Relaxed structures: In4PAsSb2

In In4PAsSb2, one In atom in 16 (next to 2 P and 2 Sb) was replaced by Si, Sn or Pb. All runs used one cell of 32 atoms, in which the atoms and the lattice relaxed.

In4PAsSb2 (P-4m2), relaxed in SOGGA (VASP):
{"group": "P-4m2", "cell": {"a": 4.407, "c": 12.453}, "sites": [["As", "1c", 0.5, 0.5, 0.5], ["In", "2g", 0, 0.5, 0.3813], ["In", "2g", 0, 0.5, 0.89], ["P", "1b", 0.5, 0.5, 0], ["Sb", "2e", 0, 0, 0.2457]]}

In4PAsSb2 (P-4m2), relaxed in r2SCAN+rVV10 (our DFT code):
{"group": "P-4m2", "cell": {"a": 4.422, "c": 12.508}, "sites": [["As", "1c", 0.5, 0.5, 0.5], ["In", "2g", 0, 0.5, 0.3815], ["In", "2g", 0, 0.5, 0.8894], ["P", "1b", 0.5, 0.5, 0], ["Sb", "2e", 0, 0, 0.2461]]}

Si substituting for In (next to 2 P and 2 Sb) in In4PAsSb2 (P-4m2), 1 in 16, relaxed in r2SCAN (our DFT code):
32
Lattice="8.9105 0 0 0 -8.8487 0 4.4553 4.4244 -12.4076" pbc="T T T"
In 6.756 -4.454 -11.079
In 11.065 -4.454 -11.079
In 6.756 0.03 -11.079
In 11.065 0.03 -11.079
Sb 4.455 -4.489 -9.473
Sb 4.455 0.065 -9.473
Sb 8.911 -4.453 -9.3
Sb 8.911 0.029 -9.3
In 4.455 -2.212 -7.824
In 8.911 -2.212 -7.654
In 4.455 2.212 -7.679
In 8.911 2.212 -7.545
As 2.273 -2.212 -6.253
As 6.638 -2.212 -6.253
As 2.288 -6.637 -6.123
As 6.623 -6.637 -6.123
In 2.251 -4.37 -4.697
In 6.659 -4.37 -4.697
In 2.251 -0.055 -4.697
In 6.659 -0.055 -4.697
Sb 8.911 -4.401 -3.052
Sb 8.911 -0.023 -3.052
Sb 4.455 -4.286 -2.919
Sb 4.455 -0.138 -2.919
In 8.911 -6.637 -1.382
In 4.455 -6.637 -1.329
Si 4.455 -2.212 -1.327
In 8.911 -2.212 -1.31
P 2.441 -2.212 -0.155
P 6.47 -2.212 -0.155
P 2.232 -6.637 -0.002
P 6.679 -6.637 -0.002

Si substituting for In (next to 2 P and 2 Sb) in In4PAsSb2 (P-4m2), 1 in 16, relaxed in PBEsol (our DFT code):
32
Lattice="8.8668 0 0 0 -8.8089 0 4.4334 4.4044 -12.3302" pbc="T T T"
In 6.725 -4.436 -11.015
In 11.009 -4.436 -11.015
In 6.725 0.032 -11.015
In 11.009 0.032 -11.015
Sb 4.433 -4.474 -9.42
Sb 4.433 0.07 -9.42
Sb 8.867 -4.437 -9.241
Sb 8.867 0.033 -9.241
In 4.433 -2.202 -7.788
In 8.867 -2.202 -7.609
In 4.433 2.202 -7.63
In 8.867 2.202 -7.489
As 2.264 -2.202 -6.22
As 6.602 -2.202 -6.22
As 2.278 -6.607 -6.08
As 6.589 -6.607 -6.08
In 2.242 -4.347 -4.666
In 6.624 -4.347 -4.666
In 2.242 -0.058 -4.666
In 6.624 -0.058 -4.666
Sb 8.867 -4.379 -3.03
Sb 8.867 -0.025 -3.03
Sb 4.433 -4.268 -2.898
Sb 4.433 -0.136 -2.898
In 8.867 -6.607 -1.372
In 4.433 -6.607 -1.318
Si 4.433 -2.202 -1.314
In 8.867 -2.202 -1.295
P 2.419 -2.202 -0.153
P 6.448 -2.202 -0.153
P 2.219 -6.607 -0.002
P 6.647 -6.607 -0.002

Si substituting for In (next to 2 P and 2 Sb) in In4PAsSb2 (P-4m2), 1 in 16, relaxed in SOGGA (VASP):
32
Lattice="8.8395 0 0 0 -8.7794 0 4.4198 4.3897 -12.2694" pbc="T T T"
In 6.708 -4.423 -10.965
In 10.971 -4.423 -10.965
In 6.708 0.033 -10.965
In 10.971 0.033 -10.965
Sb 4.42 -4.464 -9.382
Sb 4.42 0.074 -9.382
Sb 8.84 -4.425 -9.193
Sb 8.84 0.035 -9.193
In 4.42 -2.195 -7.763
In 8.84 -2.195 -7.569
In 4.42 2.195 -7.591
In 8.84 2.195 -7.443
As 2.262 -2.195 -6.194
As 6.578 -2.195 -6.194
As 2.273 -6.585 -6.045
As 6.567 -6.585 -6.045
In 2.236 -4.329 -4.642
In 6.603 -4.329 -4.642
In 2.236 -0.061 -4.642
In 6.603 -0.061 -4.642
Sb 8.84 -4.361 -3.012
Sb 8.84 -0.029 -3.012
Sb 4.42 -4.255 -2.882
Sb 4.42 -0.134 -2.882
In 8.84 -6.585 -1.362
In 4.42 -6.585 -1.308
Si 4.42 -2.195 -1.303
In 8.84 -2.195 -1.276
P 2.412 -2.195 -0.154
P 6.428 -2.195 -0.154
P 2.212 -6.585 -0.001
P 6.628 -6.585 -0.001

Si substituting for In (next to 2 P and 2 Sb) in In4PAsSb2 (P-4m2), 1 in 16, relaxed in r2SCAN+rVV10 (our DFT code):
32
Lattice="8.8731 0 0 0 -8.8106 0 4.4365 4.4053 -12.3359" pbc="T T T"
In 6.73 -4.437 -11.017
In 11.016 -4.437 -11.017
In 6.73 0.032 -11.017
In 11.016 0.032 -11.017
Sb 4.437 -4.474 -9.423
Sb 4.437 0.069 -9.423
Sb 8.873 -4.436 -9.242
Sb 8.873 0.031 -9.242
In 4.437 -2.203 -7.789
In 8.873 -2.203 -7.608
In 4.437 2.203 -7.632
In 8.873 2.203 -7.491
As 2.267 -2.203 -6.222
As 6.606 -2.203 -6.222
As 2.28 -6.608 -6.083
As 6.593 -6.608 -6.083
In 2.243 -4.348 -4.67
In 6.63 -4.348 -4.67
In 2.243 -0.057 -4.67
In 6.63 -0.057 -4.67
Sb 8.873 -4.378 -3.033
Sb 8.873 -0.028 -3.033
Sb 4.437 -4.268 -2.903
Sb 4.437 -0.137 -2.903
In 8.873 -6.608 -1.376
In 4.437 -6.608 -1.323
Si 4.437 -2.203 -1.32
In 8.873 -2.203 -1.291
P 2.429 -2.203 -0.155
P 6.444 -2.203 -0.155
P 2.221 -6.608 -0.002
P 6.652 -6.608 -0.002

Si substituting for In (next to 2 P and 2 Sb) in In4PAsSb2 (P-4m2), 1 in 16, relaxed in HSE06 (our DFT code):
32
Lattice="8.8969 0 0 0 -8.8298 0 4.4485 4.4149 -12.4191" pbc="T T T"
In 6.743 -4.443 -11.088
In 11.051 -4.443 -11.088
In 6.743 0.028 -11.088
In 11.051 0.028 -11.088
Sb 4.448 -4.478 -9.481
Sb 4.448 0.063 -9.481
Sb 8.897 -4.441 -9.314
Sb 8.897 0.026 -9.314
In 4.448 -2.207 -7.828
In 8.897 -2.207 -7.663
In 4.448 2.207 -7.687
In 8.897 2.207 -7.56
As 2.267 -2.207 -6.256
As 6.63 -2.207 -6.256
As 2.281 -6.622 -6.13
As 6.616 -6.622 -6.13
In 2.248 -4.36 -4.699
In 6.649 -4.36 -4.699
In 2.248 -0.055 -4.699
In 6.649 -0.055 -4.699
Sb 8.897 -4.39 -3.056
Sb 8.897 -0.025 -3.056
Sb 4.448 -4.271 -2.922
Sb 4.448 -0.143 -2.922
In 8.897 -6.622 -1.388
In 4.448 -6.622 -1.34
Si 4.448 -2.207 -1.32
In 8.897 -2.207 -1.313
P 2.432 -2.207 -0.146
P 6.465 -2.207 -0.146
P 2.229 -6.622 -0.006
P 6.668 -6.622 -0.006

Sn substituting for In (next to 2 P and 2 Sb) in In4PAsSb2 (P-4m2), 1 in 16, relaxed in r2SCAN (our DFT code):
32
Lattice="8.9659 0 0 0 -8.8914 0 4.483 4.4457 -12.5292" pbc="T T T"
In 6.727 -4.439 -11.137
In 11.205 -4.439 -11.137
In 6.727 -0.007 -11.137
In 11.205 -0.007 -11.137
Sb 4.483 -4.454 -9.458
Sb 4.483 0.008 -9.458
Sb 8.966 -4.457 -9.449
Sb 8.966 0.011 -9.449
In 4.483 -2.223 -7.764
In 8.966 -2.223 -7.762
In 4.483 2.223 -7.745
In 8.966 2.223 -7.726
As 2.253 -6.669 -6.258
As 6.713 -6.669 -6.258
As 6.723 -2.223 -6.285
As 11.209 -2.223 -6.285
In 2.222 -4.431 -4.785
In 6.744 -4.431 -4.785
In 2.222 -0.015 -4.785
In 6.744 -0.015 -4.785
Sb 4.483 -4.452 -3.09
Sb 8.966 -4.443 -3.083
Sb 4.483 0.007 -3.09
Sb 8.966 -0.002 -3.083
In 8.966 -6.669 -1.386
In 8.966 -2.223 -1.383
In 4.483 -6.669 -1.339
Sn 4.483 -2.223 -1.34
P 2.235 -6.669 -0.002
P 6.731 -6.669 -0.002
P 2.214 -2.223 -0.013
P 6.752 -2.223 -0.013

Sn substituting for In (next to 2 P and 2 Sb) in In4PAsSb2 (P-4m2), 1 in 16, relaxed in PBEsol (our DFT code):
32
Lattice="8.9013 0 0 0 -8.8672 0 4.4507 4.4336 -12.466" pbc="T T T"
P 6.668 -2.217 -12.464
P 11.135 -2.217 -12.464
In 6.682 -4.425 -11.085
In 11.121 -4.425 -11.085
In 6.682 -0.008 -11.085
In 11.121 -0.008 -11.085
Sb 4.451 -4.446 -9.411
Sb 8.901 -4.444 -9.396
Sb 4.451 0.013 -9.411
Sb 8.901 0.01 -9.396
In 4.451 -2.217 -7.738
In 8.901 -2.217 -7.724
In 4.451 2.217 -7.706
In 8.901 2.217 -7.688
As 6.672 -2.217 -6.254
As 11.131 -2.217 -6.254
As 2.236 -6.65 -6.222
As 6.665 -6.65 -6.222
In 2.205 -4.417 -4.764
In 6.696 -4.417 -4.764
In 2.205 -0.017 -4.764
In 6.696 -0.017 -4.764
Sb 4.451 -4.45 -3.076
Sb 8.901 -4.429 -3.061
Sb 4.451 0.017 -3.076
Sb 8.901 -0.004 -3.061
In 8.901 -6.65 -1.381
In 8.901 -2.217 -1.371
In 4.451 -6.65 -1.329
Sn 4.451 -2.217 -1.349
P 2.208 -2.217 -0.002
P 6.693 -2.217 -0.002

Sn substituting for In (next to 2 P and 2 Sb) in In4PAsSb2 (P-4m2), 1 in 16, relaxed in SOGGA (VASP):
32
Lattice="8.8769 0 0 0 -8.8363 0 4.4385 4.4181 -12.4068" pbc="T T T"
In 6.664 -4.411 -11.037
In 11.089 -4.411 -11.037
In 6.664 -0.007 -11.037
In 11.089 -0.007 -11.037
Sb 4.438 -4.432 -9.372
Sb 8.877 -4.431 -9.354
Sb 4.438 0.014 -9.372
Sb 8.877 0.013 -9.354
In 4.438 -2.209 -7.705
In 8.877 -2.209 -7.689
In 4.438 2.209 -7.668
In 8.877 2.209 -7.646
As 2.231 -6.627 -6.19
As 6.646 -6.627 -6.19
As 6.653 -2.209 -6.228
As 11.101 -2.209 -6.228
In 2.2 -4.399 -4.74
In 6.677 -4.399 -4.74
In 2.2 -0.019 -4.74
In 6.677 -0.019 -4.74
Sb 4.438 -4.433 -3.058
Sb 4.438 0.014 -3.058
Sb 8.877 -4.413 -3.044
Sb 8.877 -0.005 -3.044
In 8.877 -6.627 -1.37
In 8.877 -2.209 -1.358
In 4.438 -6.627 -1.318
Sn 4.438 -2.209 -1.333
P 2.212 -6.627 0.001
P 6.665 -6.627 0.001
P 2.2 -2.209 -0.005
P 6.677 -2.209 -0.005

Sn substituting for In (next to 2 P and 2 Sb) in In4PAsSb2 (P-4m2), 1 in 16, relaxed in r2SCAN+rVV10 (our DFT code):
32
Lattice="8.9261 0 0 0 -8.8539 0 4.463 4.4269 -12.4603" pbc="T T T"
In 6.697 -4.42 -11.078
In 11.155 -4.42 -11.078
In 6.697 -0.007 -11.078
In 11.155 -0.007 -11.078
Sb 4.463 -4.436 -9.406
Sb 8.926 -4.439 -9.397
Sb 4.463 0.009 -9.406
Sb 8.926 0.012 -9.397
In 4.463 -2.213 -7.723
In 8.926 -2.213 -7.72
In 4.463 2.213 -7.701
In 8.926 2.213 -7.679
As 6.693 -2.213 -6.252
As 11.16 -2.213 -6.252
As 2.244 -6.64 -6.221
As 6.682 -6.64 -6.221
In 2.213 -4.411 -4.76
In 6.713 -4.411 -4.76
In 2.213 -0.016 -4.76
In 6.713 -0.016 -4.76
Sb 4.463 -4.433 -3.073
Sb 8.926 -4.424 -3.066
Sb 4.463 0.007 -3.073
Sb 8.926 -0.003 -3.066
In 8.926 -6.64 -1.378
In 8.926 -2.213 -1.373
In 4.463 -6.64 -1.331
Sn 4.463 -2.213 -1.331
P 2.225 -6.64 -0.002
P 6.701 -6.64 -0.002
P 2.204 -2.213 -0.013
P 6.722 -2.213 -0.013

Sn substituting for In (next to 2 P and 2 Sb) in In4PAsSb2 (P-4m2), 1 in 16, relaxed in HSE06 (our DFT code):
32
Lattice="8.9732 0 0 0 -8.8407 0 4.4866 4.4203 -12.5527" pbc="T T T"
In 6.728 -4.413 -11.153
In 11.219 -4.413 -11.153
In 6.728 -0.007 -11.153
In 11.219 -0.007 -11.153
Sb 4.487 -4.425 -9.477
Sb 8.973 -4.428 -9.479
Sb 4.487 0.004 -9.477
Sb 8.973 0.008 -9.479
In 4.487 -2.21 -7.768
In 8.973 -2.21 -7.774
In 4.487 2.21 -7.757
In 8.973 2.21 -7.747
As 6.73 -2.21 -6.296
As 11.216 -2.21 -6.296
As 2.251 2.21 -6.277
As 6.722 2.21 -6.277
In 2.225 -4.409 -4.787
In 6.748 -4.409 -4.787
In 2.225 -0.012 -4.787
In 6.748 -0.012 -4.787
Sb 4.487 -4.426 -3.102
Sb 8.973 -4.417 -3.094
Sb 4.487 0.005 -3.102
Sb 8.973 -0.003 -3.094
In 8.973 -6.631 -1.387
In 8.973 -2.21 -1.378
In 4.487 -6.631 -1.344
Sn 4.487 -2.21 -1.332
P 2.236 -6.631 -0.008
P 6.737 -6.631 -0.008
P 2.21 -2.21 -0.012
P 6.763 -2.21 -0.012

Pb substituting for In (next to 2 P and 2 Sb) in In4PAsSb2 (P-4m2), 1 in 16, relaxed in r2SCAN (our DFT code):
32
Lattice="8.9737 0 0 0 -8.8922 0 4.4868 4.4461 -12.5952" pbc="T T T"
P 6.604 2.223 -12.527
P 11.343 2.223 -12.527
In 6.7 -4.428 -11.175
In 11.248 -4.428 -11.175
In 6.7 -0.018 -11.175
In 11.248 -0.018 -11.175
Sb 4.487 -4.424 -9.457
Sb 8.974 -4.443 -9.529
Sb 4.487 -0.022 -9.457
Sb 8.974 -0.003 -9.529
In 8.974 -2.223 -7.811
In 4.487 2.223 -7.784
In 8.974 2.223 -7.829
In 4.487 -2.223 -7.736
As 6.749 -2.223 -6.298
As 11.198 -2.223 -6.298
As 6.748 2.223 -6.332
As 11.199 2.223 -6.332
In 2.211 -4.456 -4.825
In 6.762 -4.456 -4.825
In 2.211 0.01 -4.825
In 6.762 0.01 -4.825
Sb 4.487 -4.518 -3.177
Sb 4.487 0.071 -3.177
Sb 8.974 -4.444 -3.099
Sb 8.974 -0.002 -3.099
In 4.487 -6.669 -1.368
In 8.974 -6.669 -1.4
Pb 4.487 -2.223 -1.353
In 8.974 -2.223 -1.391
P 2.232 -6.669 -0.006
P 6.741 -6.669 -0.006

Pb substituting for In (next to 2 P and 2 Sb) in In4PAsSb2 (P-4m2), 1 in 16, relaxed in PBEsol (our DFT code):
32
Lattice="8.9283 0 0 0 -8.8537 0 4.4642 4.4268 -12.5159" pbc="T T T"
P 6.587 2.213 -12.457
P 11.27 2.213 -12.457
In 6.671 -4.41 -11.11
In 11.186 -4.41 -11.11
In 6.671 -0.017 -11.11
In 11.186 -0.017 -11.11
Sb 8.928 -4.424 -9.467
Sb 8.928 -0.003 -9.467
Sb 4.464 -4.412 -9.405
Sb 4.464 -0.015 -9.405
In 8.928 -2.213 -7.761
In 8.928 2.213 -7.776
In 4.464 -2.213 -7.7
In 4.464 2.213 -7.731
As 6.711 -2.213 -6.261
As 11.146 -2.213 -6.261
As 6.712 2.213 -6.287
As 11.144 2.213 -6.287
In 2.199 -4.433 -4.793
In 6.729 -4.433 -4.793
In 2.199 0.007 -4.793
In 6.729 0.007 -4.793
Sb 4.464 -4.507 -3.153
Sb 4.464 0.08 -3.153
Sb 8.928 -4.425 -3.075
Sb 8.928 -0.002 -3.075
In 8.928 -6.64 -1.385
Pb 4.464 -2.213 -1.358
In 8.928 -2.213 -1.378
In 4.464 -6.64 -1.341
P 2.219 -6.64 -0.002
P 6.709 -6.64 -0.002

Pb substituting for In (next to 2 P and 2 Sb) in In4PAsSb2 (P-4m2), 1 in 16, relaxed in SOGGA (VASP):
32
Lattice="8.9003 0 0 0 -8.822 0 4.4501 4.411 -12.4645" pbc="T T T"
P 6.566 2.206 -12.407
P 11.235 2.206 -12.407
In 6.648 -4.395 -11.069
In 11.152 -4.395 -11.069
In 6.648 -0.016 -11.069
In 11.152 -0.016 -11.069
Sb 4.45 -4.396 -9.367
Sb 8.9 -4.408 -9.432
Sb 4.45 -0.015 -9.367
Sb 8.9 -0.003 -9.432
In 4.45 -2.206 -7.667
In 8.9 -2.206 -7.729
In 4.45 2.206 -7.698
In 8.9 2.206 -7.746
As 6.692 2.206 -6.262
As 11.109 2.206 -6.262
As 6.691 -2.206 -6.236
As 11.11 -2.206 -6.236
In 2.192 -4.418 -4.772
In 6.708 -4.418 -4.772
In 2.192 0.007 -4.772
In 6.708 0.007 -4.772
Sb 4.45 -4.492 -3.138
Sb 8.9 -4.409 -3.061
Sb 8.9 -0.002 -3.061
Sb 4.45 0.08 -3.138
In 8.9 -6.617 -1.376
In 8.9 -2.206 -1.369
In 4.45 -6.617 -1.329
Pb 4.45 -2.206 -1.347
P 2.212 -6.617 -0.002
P 6.689 -6.617 -0.002

Pb substituting for In (next to 2 P and 2 Sb) in In4PAsSb2 (P-4m2), 1 in 16, relaxed in r2SCAN+rVV10 (our DFT code):
32
Lattice="8.9346 0 0 0 -8.8504 0 4.4673 4.4252 -12.5285" pbc="T T T"
P 6.573 2.213 -12.462
P 11.296 2.213 -12.462
In 6.67 -4.407 -11.117
In 11.199 -4.407 -11.117
In 6.67 -0.019 -11.117
In 11.199 -0.019 -11.117
Sb 8.935 -4.423 -9.48
Sb 8.935 -0.002 -9.48
Sb 4.467 -4.402 -9.407
Sb 4.467 -0.024 -9.407
In 8.935 -2.213 -7.771
In 8.935 2.213 -7.785
In 4.467 -2.213 -7.691
In 4.467 2.213 -7.743
As 6.721 -2.213 -6.265
As 11.148 -2.213 -6.265
As 6.718 2.213 -6.299
As 11.152 2.213 -6.299
In 2.203 -4.435 -4.799
In 6.732 -4.435 -4.799
In 2.203 0.01 -4.799
In 6.732 0.01 -4.799
Sb 4.467 -4.493 -3.158
Sb 4.467 0.068 -3.158
Sb 8.935 -4.427 -3.085
Sb 8.935 0.002 -3.085
In 4.467 -6.638 -1.359
In 8.935 -6.638 -1.388
In 8.935 -2.213 -1.392
Pb 4.467 -2.213 -1.338
P 2.223 -6.638 -0.006
P 6.711 -6.638 -0.006

Pb substituting for In (next to 2 P and 2 Sb) in In4PAsSb2 (P-4m2), 1 in 16, relaxed in HSE06 (our DFT code):
32
Lattice="8.9513 0 0 0 -8.875 0 4.4756 4.4375 -12.6105" pbc="T T T"
P 6.596 2.219 -12.545
P 11.307 2.219 -12.545
In 6.684 -4.42 -11.189
In 11.219 -4.42 -11.189
In 6.684 -0.017 -11.189
In 11.219 -0.017 -11.189
Sb 4.476 -4.416 -9.471
Sb 8.951 -4.433 -9.539
Sb 4.476 -0.022 -9.471
Sb 8.951 -0.005 -9.539
In 4.476 -2.219 -7.751
In 8.951 -2.219 -7.821
In 4.476 2.219 -7.796
In 8.951 2.219 -7.842
As 6.731 -2.219 -6.305
As 11.172 -2.219 -6.305
As 6.732 2.219 -6.339
As 11.171 2.219 -6.339
In 2.206 -4.448 -4.828
In 6.745 -4.448 -4.828
In 2.206 0.01 -4.828
In 6.745 0.01 -4.828
Sb 4.476 -4.508 -3.178
Sb 4.476 0.071 -3.178
Sb 8.951 -4.434 -3.102
Sb 8.951 -0.003 -3.102
In 4.476 -6.656 -1.37
In 8.951 -6.656 -1.404
Pb 4.476 -2.219 -1.362
In 8.951 -2.219 -1.389
P 2.227 -6.656 -0.005
P 6.725 -6.656 -0.005
